Monoclinic La2AgP2O from first principles

The starting structure is a calculated one, made by putting other elements into a structure from the Materials Project or the Crystallography Open Database and relaxing it with the learned potential PET-OMat.

How was it computed?
We optimised the atoms and lattice with plane-wave HSE06 in our DFT code, keeping the symmetry. We then ran the hybrid HISS+SOC (our DFT code) on the result. For comparison we relaxed it with r2SCAN (our DFT code).

Computing times, on virtual CPUs of a shared AMD EPYC server
Method | k-points | One run
HSE06 (our DFT code) | 6×6×6 | 70 s on 8 CPUs
r2SCAN (our DFT code) | 6×6×6 | 2.8 min on 1 CPU
MS0 (VASP) | 6×6×6 | not given
r2SCAN+D3(BJ) (our DFT code) | 6×6×6 | 71 s on 1 CPU
HISS+SOC (our DFT code) | 4×4×4 | 4.4 min on 8 CPUs
One run is the wall time to compute the 12-atom cell from scratch, at fixed geometry with those k-points, plus any analysis of its bands, orbitals and charges, which differs between methods. Semilocal runs correct the energies, forces and stresses of HISS+SOC (our DFT code) for a coarse k-mesh, and a single run's time leaves them out.

The formation energy's elemental references include orthorhombic P. HISS is a doubly range-separated hybrid on PBE, with exact exchange only at middle range.

Where are the atoms?
data_La2AgP2O
_symmetry_space_group_name_H-M 'C2/m'
_symmetry_Int_Tables_number 12
_cell_length_a 15.215
_cell_length_b 4.341
_cell_length_c 10.161
_cell_angle_alpha 90
_cell_angle_beta 131.13
_cell_angle_gamma 90
loop_
_atom_site_label
_atom_site_fract_x
_atom_site_fract_y
_atom_site_fract_z
O1 0.2783 0 0.6281
P1 0.1538 0 0.0337
P2 0.546 0 0.4497
Ag1 0.4079 0 0.1215
La1 0.1343 0 0.3121
La2 0.1722 0 0.729

Ag has 3 P at 2.48 to 2.51 Å.

What is known of its stability?
At 0 K, PBEsol in our DFT code finds no imaginary vibration at the zone centre.

What does the calculation predict?
Property | HSE06 | r2SCAN | HISS+SOC
Band gap (eV) | 0.61 | 0.35 | 0.80
Formation energy (eV/atom) | −1.820 | −1.884 | n/a
Volume per atom (Å³) | 21.07 | 21.22 | n/a
Harmonic-mean electron mass (m_e) | n/a | 0.345 | 0.334
Harmonic-mean hole mass (m_e) | n/a | 0.61 | 0.59

In HSE06 the gap is indirect. Local-orbital LDA in the program CP2K disagrees on the band gap, giving 0.00 eV. PBEsol in our DFT code disagrees on the band gap, giving 0.10 eV.